Computed properties of Hf6CuZn5 (Immm)

The starting structure is a calculated one from the Alexandria database (agm006090328).

How was it computed?
Our DFT code relaxed the cell in r2SCAN, with our DFT code's soft PAW datasets, plane waves to 500 eV, Gaussian smearing of 0.1 eV. That geometry also served for the hybrid HSE06 (our DFT code). A copy was also relaxed with PBEsol (our DFT code) and the machine-learned potential SevenNet-0.

Computing times, on virtual CPUs of a shared AMD EPYC server
Method | k-points | One run
r2SCAN (our DFT code) | 7×7×7 | 79 s on 2 CPUs
r2SCAN (VASP) | 7×7×7 | not given
PBEsol (our DFT code) | 7×7×7 | 1.8 min on 1 CPU
r2SCAN+SOC (our DFT code) | 7×7×7 | 91 s on 6 CPUs
mBEEF (VASP) | 7×7×7 | not given
HSE06 (our DFT code) | 7×7×7 | 73 s on 16 CPUs
HSE03 (our DFT code) | 7×7×7 | 78 s on 16 CPUs
SevenNet-0 | n/a | under 1 s on 1 CPU
One run is the wall time to compute the 12-atom cell from scratch, at fixed geometry with those k-points, plus any analysis of its bands, orbitals and charges, which differs between methods.

HSE06 tends to make a metal's bands too wide and its moments too large, so a GGA is often nearer to measurement. The density of states is a broadened average over interpolated bands, and can be 20% or more from the value at the Fermi level itself.

Where are the atoms?
data_Hf6CuZn5
_symmetry_space_group_name_H-M 'Immm'
_symmetry_Int_Tables_number 71
_cell_length_a 4.628
_cell_length_b 6.535
_cell_length_c 13.884
_cell_angle_alpha 90
_cell_angle_beta 90
_cell_angle_gamma 90
loop_
_atom_site_label
_atom_site_fract_x
_atom_site_fract_y
_atom_site_fract_z
Cu1 0.5 0 0
Zn1 0 0 0.5
Zn2 0 0 0.1674
Zn3 0 0.5 0.1667
Hf1 0 0.2465 0
Hf2 0 0.2518 0.3348

What does the calculation predict?
Property | r2SCAN | HSE06 | PBEsol | SevenNet-0
Formation energy (eV/atom) | −0.201 | n/a | −0.189 | −0.190
Volume per atom (Å³) | 17.50 | n/a | 17.14 | 17.79
Bulk modulus (GPa) | n/a | n/a | 129 | 121
Density of states within 0.4 eV of E_F (states/eV per atom) | 0.62 | 0.45 | 0.69 | n/a
Shear modulus (GPa) | n/a | n/a | 46 | 11
Debye temperature from elasticity (K) | n/a | n/a | 257 | 126

It has no band gap in r2SCAN, and the states at the Fermi level are mainly Hf d. It has none in HSE06 or HSE03 either.

What is known of its stability?
At 0 K, PBEsol finds no imaginary vibration at the zone centre.